Relaxed structures: Ca2Zn2S3Se

Films of Ca2Zn2S3Se with (11-20) faces were cut to different thicknesses. Each has the bulk's composition, and bare surfaces. Indices refer to the conventional cell of the ordered crystal (P3m1). The in-plane lattice was held at the bulk's, and all atoms relaxed.

The (11-20) surface of Ca2Zn2S3Se (P3m1), 4.2 Å film, relaxed in PBE (Quantum ESPRESSO):
16
Lattice="13.9813 0 0 0 7.2137 0 0 0 15.0848" pbc="T T F"
S 11.795 1.261 6.299
Se 0.973 3.767 6.45
S 8.312 5.127 6.796
S 4.509 1.787 7.026
Zn 13.819 1.695 7.119
Ca 6.544 7.087 7.106
Zn 3.191 3.692 7.218
Ca 10.278 3.236 7.274
Ca 10.278 6.842 7.811
Zn 3.191 0.085 7.867
Ca 6.544 3.481 7.979
Zn 13.819 5.302 7.966
S 4.509 5.394 8.059
S 8.312 1.52 8.289
Se 0.973 0.16 8.635
S 11.795 4.867 8.786

The (11-20) surface of Ca2Zn2S3Se (P3m1), 6.3 Å film, relaxed in PBE (Quantum ESPRESSO):
24
Lattice="13.9813 0 0 0 7.2137 0 0 0 17.1697" pbc="T T F"
S 11.673 1.284 6.285
S 8.028 5.985 6.334
Ca 10.679 6.043 6.404
Ca 6.816 1.098 6.488
Se 0.896 3.669 6.486
S 4.138 1.224 6.638
Zn 13.826 1.534 6.949
Zn 3.186 3.24 7.121
Zn 3.431 0.067 8.585
S 7.921 2.333 8.585
Ca 10.654 2.302 8.585
Zn 0.075 4.751 8.585
S 11.657 4.825 8.585
S 4.161 4.854 8.585
Ca 7.017 4.873 8.585
Se 0.878 7.193 8.585
Zn 3.186 3.24 10.049
Zn 13.826 1.534 10.221
S 4.138 1.224 10.532
Ca 6.816 1.098 10.682
Se 0.896 3.669 10.684
S 8.028 5.985 10.836
Ca 10.679 6.043 10.765
S 11.673 1.284 10.885

The (11-20) surface of Ca2Zn2S3Se (P3m1), 8.3 Å film, relaxed in PBE (Quantum ESPRESSO):
32
Lattice="13.9813 0 0 0 7.2137 0 0 0 19.2545" pbc="T T F"
S 11.719 1.268 6.2
S 8.016 5.995 6.238
Ca 10.672 6.054 6.321
Ca 6.801 1.101 6.464
Se 0.913 3.631 6.539
S 4.144 1.263 6.753
Zn 13.836 1.501 6.99
Zn 3.161 3.251 7.317
Ca 10.664 2.323 8.446
Ca 6.957 4.86 8.437
S 7.934 2.352 8.514
Zn 0.022 4.776 8.537
S 11.623 4.848 8.506
Zn 3.394 0.026 8.581
Se 0.856 7.183 8.629
S 4.149 4.872 8.671
S 4.149 1.265 10.584
Se 0.856 3.576 10.626
Zn 0.022 1.17 10.717
S 11.623 1.242 10.748
Zn 3.394 3.632 10.673
S 7.934 5.959 10.74
Ca 6.957 1.253 10.817
Ca 10.664 5.93 10.808
Zn 3.161 6.858 11.938
Zn 13.836 5.108 12.264
S 4.144 4.869 12.501
Se 0.913 0.024 12.716
Ca 6.801 4.708 12.79
Ca 10.672 2.447 12.933
S 8.016 2.388 13.016
S 11.719 4.875 13.055

The (11-20) surface of Ca2Zn2S3Se (P3m1), 10.4 Å film, relaxed in PBE (Quantum ESPRESSO):
40
Lattice="13.9813 0 0 0 7.2137 0 0 0 21.3394" pbc="T T F"
S 11.757 1.255 6.143
S 8.013 6.019 6.175
Ca 10.673 6.058 6.239
Ca 6.8 1.124 6.395
Se 0.947 3.61 6.578
S 4.176 1.229 6.866
Zn 13.852 1.481 6.994
Zn 3.176 3.217 7.39
Ca 10.663 2.321 8.369
S 7.936 2.389 8.431
S 11.624 4.839 8.411
Ca 6.954 4.893 8.39
Zn 0.017 4.759 8.564
Se 0.846 7.161 8.65
Zn 3.37 0.016 8.709
S 4.15 4.859 8.749
Zn 0.001 1.196 10.67
S 4.059 1.245 10.67
Ca 6.847 1.285 10.67
S 11.613 1.257 10.67
Se 0.819 3.601 10.67
Zn 3.355 3.632 10.67
S 7.907 6.017 10.67
Ca 10.65 5.958 10.67
Zn 3.37 0.016 12.63
S 4.15 4.859 12.59
Se 0.846 7.161 12.689
Zn 0.017 4.759 12.775
S 7.936 2.389 12.909
S 11.624 4.839 12.928
Ca 6.954 4.893 12.949
Ca 10.663 2.321 12.971
Zn 3.176 3.217 13.95
Zn 13.852 1.481 14.346
S 4.176 1.229 14.474
Se 0.947 3.61 14.762
Ca 6.8 1.124 14.944
Ca 10.673 6.058 15.1
S 11.757 1.255 15.196
S 8.013 6.019 15.164
